Computed properties of SrCa3O4 (C2/m)

The starting structure is that of CaO (Fm-3m), with 1/4 of the Ca replaced by Sr in one ordered arrangement.

Quantum ESPRESSO relaxed the cell in PBEsol, with GBRV 1.5 ultrasoft PBEsol pseudopotentials, cutoffs of 40 Ry for the orbitals and 320 Ry for the density, and Gaussian smearing of 0.02 eV. That geometry also served for the hybrid HSE06@PBE (GPAW). A copy was also relaxed with the machine-learned potential MACE-MPA-0+D3(BJ).

Computing times, on virtual CPUs of a shared server
Method | k-points | One run
PBEsol (Quantum ESPRESSO) | 8×8×4 | 3 min on 2 CPUs
HSE06@PBE (GPAW) | 4×4×3 | not given
MACE-MPA-0+D3(BJ) | n/a | under 1 s on 1 CPU
One run is the wall time to compute the 8-atom cell from scratch, at fixed geometry with those k-points, plus any analysis of its bands, orbitals and charges, which differs between methods.

The HSE06@PBE k-mesh misses a band edge, which was reached by a step of 0.26 eV along the PBEsol bands.

The crystal is monoclinic (C2/m). Its primitive cell in POSCAR format:
SrCa3O4
1.0
5.6993 -1.7165 -0.0033
5.6993 1.7165 -0.0033
-1.0396 0 5.8752
O Ca Sr
4 3 1
Direct
0.3741 0.3741 0.6154
0.8688 0.8688 0.1332
0.6259 0.6259 0.3846
0.1312 0.1312 0.8668
0.2512 0.2512 0.2541
0.7488 0.7488 0.7459
0 0 0.5
0.5 0.5 0

Sr has 6 O at 2.48 to 2.50 Å; Ca has 6 O at 2.36 to 2.47 Å.

Property | PBEsol | HSE06@PBE | MACE-MPA-0+D3(BJ)
Band gap (eV) | 3.43 | 5.41 | n/a
Formation energy (eV/atom) | −2.985 | n/a | −3.159
Volume per atom (Å³) | 14.37 | n/a | 14.57
Bulk modulus (GPa) | 108 | n/a | 109
Harmonic-mean hole mass (m_e) | 0.83 | n/a | n/a
Shear modulus (GPa) | 72 | n/a | 75
Highest TO phonon at Γ (cm⁻¹) | 465 | n/a | 464

In PBEsol the gap is indirect; the valence edge is mainly O p; the conduction edge is mainly Ca d and Sr d.

At 0 K, PBEsol finds no imaginary vibration at the zone centre.